Cubic MgYCuZn from first principles

MgYCuZn was modelled from MgScCuZn (F-43m) by replacing Sc by Y.

The geometry is from r2SCAN (our DFT code, 500 eV cutoff) under symmetry constraints. Single-point runs followed with RPA@r2SCAN (VASP). Values from the hybrid HSE06 (our DFT code) and PBEsol (our DFT code) follow a separate relaxation.

Computing times, on virtual CPUs of a shared Intel Xeon server
Method | k-points | One run
r2SCAN (our DFT code) | 9×9×9 | 50 s on 1 CPU
PBEsol (our DFT code) | 9×9×9 | 34 s on 1 CPU
SCAN (GPAW) | 9×9×9 | not given
HSE06 (our DFT code) | 7×7×7 | 99 s on 2 CPUs
HISS (our DFT code) | 7×7×7 | 1.9 min on 2 CPUs
RPA@r2SCAN (VASP) | n/a | not given
One run is the wall time to compute the 4-atom cell from scratch, at fixed geometry with those k-points, plus any analysis of its bands, orbitals and charges, which differs between methods. The RPA's time for a cell covers about twenty starts of its program, on the primitive cell and several k-meshes, which count as one run.

The RPA's numerical error is about 5 meV per atom in a crystal with a clear gap and 15 in one without, or at times three times that, so it doesn't resolve smaller differences. The Fermi velocity is from interpolated bands, which at times puts it 10 to 20% too low. HSE06 tends to make a metal's bands too wide and its moments too large, so a GGA is often nearer to measurement. The density of states is a broadened average over interpolated bands, and can be 20% or more from the value at the Fermi level itself.

The crystal is cubic (F-43m). Its primitive cell in POSCAR format:
MgYCuZn
1.0
0 3.3499 3.3499
3.3499 0 3.3499
3.3499 3.3499 0
Mg Y Cu Zn
1 1 1 1
Direct
0.5 0.5 0.5
0 0 0
0.75 0.75 0.75
0.25 0.25 0.25

Property | Method and value
Formation energy (eV/atom) | r2SCAN gives −0.278, HSE06 gives −0.290, PBEsol gives −0.263, RPA@r2SCAN gives −0.274
Volume per atom (Å³) | r2SCAN gives 18.80, HSE06 gives 19.28, PBEsol gives 18.31
Bulk modulus (GPa) | HSE06 gives 64, PBEsol gives 72
Density of states at E_F (states/eV per atom) | r2SCAN gives 0.50, HSE06 gives 0.47, PBEsol gives 0.53
Shear modulus (GPa) | HSE06 gives 33, PBEsol gives 35
Debye temperature from elasticity (K) | HSE06 gives 312, PBEsol gives 319
Highest phonon at Γ (cm⁻¹) | r2SCAN gives 232, HSE06 gives 223, PBEsol gives 232
Mean Fermi velocity (10⁵ m/s) | r2SCAN gives 5.7, HSE06 gives 6.0, PBEsol gives 5.2

It has no band gap in r2SCAN. It has none in HSE06 or HISS either.

At 0 K, r2SCAN finds no imaginary vibration at the zone centre.